Crystal record: HfZrTaO6 (P-3m1)

HfZrTaO6 was built from HfZrTiO6 (P3m1; itself made from HfO2 by substitution) by replacing Ti by Ta, then rearranging the Ta and Zr atoms into a pattern of space group P-3m1.

Structure relaxed by PBE in the program VASP. Relaxed separately: the machine-learned potential MACE-MPA-0.

Computing times, on virtual CPUs of a shared server
Method | k-points | One run
PBE (VASP) | 10×10×2 | 3.2 min on 4 CPUs
MACE-MPA-0 | n/a | under 1 s on 1 CPU
One run is the wall time to compute the 18-atom cell from scratch, at fixed geometry with those k-points, plus any analysis of its bands, orbitals and charges, which differs between methods.

The density of states is a broadened average over interpolated bands, and can be 20% or more from the value at the Fermi level itself. The orbitals' densities at the program's own Fermi level add up to more than the PBE density of states. Two such values in three are over 10% too low, and some by half.

{"space_group": "P-3m1 (No. 164)", "abc_angstrom": [3.579, 3.579, 17.601], "angles": [90, 90, 120], "sites": [["O", "2d", 0.6667, 0.3333, 0.2028], ["O", "2d", 0.3333, 0.6667, 0.2872], ["O", "2d", 0.3333, 0.6667, 0.0423], ["O", "2d", 0.6667, 0.3333, 0.4583], ["O", "2c", 0, 0, 0.1248], ["O", "2c", 0, 0, 0.3747], ["Ta", "2d", 0.3333, 0.6667, 0.1656], ["Zr", "2d", 0.6667, 0.3333, 0.3318], ["Hf", "1a", 0, 0, 0], ["Hf", "1b", 0, 0, 0.5]]}

At 0 K, MACE-MPA-0 finds it unstable, with imaginary vibration in a supercell of 72 atoms (down to 197i cm⁻¹). In PBE another ordering, of space group P-3m1, lies 19 meV/atom lower.

Property | Method and value
Formation energy (eV/atom) | PBE gives −3.040, MACE-MPA-0 gives −3.241
Volume per atom (Å³) | PBE gives 10.85, MACE-MPA-0 gives 10.89
Bulk modulus (GPa) | MACE-MPA-0 gives 262
Density of states within 0.4 eV of E_F (states/eV per atom) | PBE gives 0.46

It has no band gap in PBE, and the states at the Fermi level are mainly Ta d.